Computed properties of Bi2O2Se (R-3m)

The starting structure is that of Sb2SeTe2 (R-3m), with Sb replaced by Bi and Te replaced by O.

We optimised the atoms and lattice with plane-wave PBE+D3(BJ) in VASP, keeping the symmetry.

Computing times, on virtual CPUs of a shared server
Method | k-points | One run
PBE+D3(BJ) (VASP) | 11×11×11 | 4.3 min on 2 CPUs
One run is the wall time to compute the 5-atom cell from scratch, at fixed geometry with those k-points, plus any analysis of its bands, orbitals and charges, which differs between methods.

A machine-learned potential finds that this structure, once disturbed, distorts and gains at least 203 meV per atom. Spin-orbit coupling is left out of the properties listed below, though the crystal holds Bi.

The crystal is trigonal (R-3m). Its primitive cell in extended XYZ format, in Å:
5
Lattice="-3.7891 0 0 1.8945 -3.2814 0 1.8945 1.0938 8.124" pbc="T T T"
O 0 0 6.913
O 0 -2.188 1.211
Se 1.895 -1.094 4.062
Bi 0 0 1.977
Bi 0 -2.188 6.147

Bi has 3 O at 2.32 and 3 Se at 3.02 Å.

Band gap (eV): PBE+D3(BJ) gives 1.15
Formation energy (eV/atom): PBE+D3(BJ) gives −0.815
Volume per atom (Å³): PBE+D3(BJ) gives 20.20

In PBE+D3(BJ) the gap is indirect; the valence edge is mainly Se p; the conduction edge is mainly Bi p.

A sample of this composition has been made, with a cell that fits I4/mmm (quoted by Cheng et al., 2018).